Relaxed structures: InGaPSb

The amount of Te in InGaPSb was varied, by putting it in place of one Sb atom in cells of 32 and 16 atoms. In each cell the atoms and the lattice relaxed.

Te substituting for Sb in InGaPSb (Pmm2), 12.5% Te, relaxed in PBE (VASP):
{"group": "Fmm2", "cell": {"a": 17.19, "b": 17.225, "c": 12.257}, "sites": [["Ga", "8d", 0.1251, 0, 0.3627], ["Ga", "8d", 0.1292, 0, 0.8561], ["Ga", "16e", 0.1255, 0.2498, 0.8619], ["In", "8c", 0, 0.1255, 0.6369], ["In", "8c", 0, 0.1292, 0.1434], ["In", "16e", 0.2499, 0.1253, 0.138], ["P", "16e", 0.1245, 0.1255, 0.7585], ["P", "16e", 0.1257, 0.1244, 0.2603], ["Sb", "4a", 0, 0, 0.4909], ["Sb", "8b", 0.25, 0.25, 0.4911], ["Sb", "8c", 0, 0.2492, 0.9896], ["Sb", "8d", 0.2499, 0, 0.9921], ["Te", "4a", 0, 0, 0.9906]]}

Te substituting for Sb in InGaPSb (Pmm2), 25% Te, relaxed in PBE (VASP):
16
Lattice="0 -8.6066 0 -4.3262 -4.3033 -6.1519 4.3262 4.3033 -6.1519" pbc="T T T"
P 0.02 -4.285 -12.189
P 0.02 -0.018 -12.189
Ga -0.073 -6.455 -10.989
Ga -0.017 -2.152 -10.923
In -2.163 -8.623 -7.532
In -2.163 -4.287 -7.532
In 2.163 -4.224 -7.46
In 2.163 -0.079 -7.46
P -0.02 -8.588 -6.037
P -0.02 -4.322 -6.037
Ga 0.017 -6.455 -4.771
Ga 0.073 -2.152 -4.837
Sb -2.163 -6.455 -3.221
Te -2.163 -2.152 -3.195
Sb 2.163 -2.152 -3.168
Sb 2.163 2.152 -3.196
